Monoclinic VCrCl4I2 from first principles

VCrCl4I2 was modelled from VCl2I (Cmcm) by replacing 50% of the V by Cr in an ordered pattern.

How was it computed?
We optimised the atoms and lattice with plane-wave r2SCAN+rVV10 in our DFT code, keeping the symmetry. We then ran the hybrid HSE06 (our DFT code) on the result. For comparison we relaxed it with rVV10 (our DFT code).

Computing times, on virtual CPUs of a shared Intel Xeon server
Method | k-points | One run
r2SCAN+rVV10 (our DFT code) | 6×6×6 | 2.2 min on 8 CPUs
r2SCAN+rVV10 (VASP) | 6×6×6 | not given
rVV10 (our DFT code) | 6×6×6 | 2.9 min on 2 CPUs
r2SCAN (our DFT code) | 6×6×6 | 3.2 min on 2 CPUs
HSE06 (our DFT code) | 6×6×6 | 3.8 min on 12 CPUs
HSE12 (VASP) | 4×4×3 | not given
PBEsol+DMFT (w2dynamics) | 6×6×6 | not given
One run is the wall time to compute the 8-atom cell from scratch, at fixed geometry with those k-points, plus any analysis of its bands, orbitals and charges, which differs between methods. DMFT's k-points and times are for primitive cells, which can have fewer atoms, and one run covers its bands and all the iterations of its loop.

Spin-orbit coupling is left out of the properties listed below, though the crystal holds I. The formation energy's elemental references include the I2 molecule. Bulk VCrCl4I2 was computed with parallel spins. At its relaxed geometry under rVV10, the lower of two antiparallel starts ends about 65 meV per magnetic atom lower, so the moment, gap and stability given are not the ground state's.

Where are the atoms?
The crystal is monoclinic, C2/m (No. 12), with a = 6.862 Å, b = 10.898 Å, c = 6.071 Å, β = 91.0°. Its sites are Cl 8j (0.378, 0.3523, 0.244); Cr 2a (0, 0, 0); V 2c (0, 0, 1/2); I 4i (0.331, 0, 0.253).

What does the calculation predict?
Property | Method and value
Band gap (eV) | r2SCAN+rVV10 gives 0.59, HSE06 gives 1.88, rVV10 gives 0.09
Formation energy (eV/atom) | r2SCAN+rVV10 gives −1.362, rVV10 gives −1.155
Spin moment per atom (μB) | r2SCAN+rVV10 gives 0.62, HSE06 gives 0.62, rVV10 gives 0.62
Volume per atom (Å³) | r2SCAN+rVV10 gives 28.37, rVV10 gives 28.00

In r2SCAN+rVV10 the valence edge is mainly I p and V d; the conduction edge is mainly V d. Local-orbital LDA in the program SIESTA disagrees on the volume per atom, giving 24.82 Å³. Dynamical mean-field theory (PBEsol+DMFT in w2dynamics; U = 5.7 eV and J = 0.7 eV on Cr d; U = 5.8 eV and J = 0.64 eV on V d; a static U of 4 eV on Cl p and 3 eV on I p) describes the paramagnet at 600 K. Such results depend on U and J, and some true Mott insulators stay metals. The paramagnet is a bad metal, in which d electrons of Cr and V scatter too strongly to form quasiparticles, so it has no mass enhancement. It has unscreened d moments of up to 3.0 μB.

What is known of its stability?
At 0 K, rVV10 finds almost no stiffness against one strain.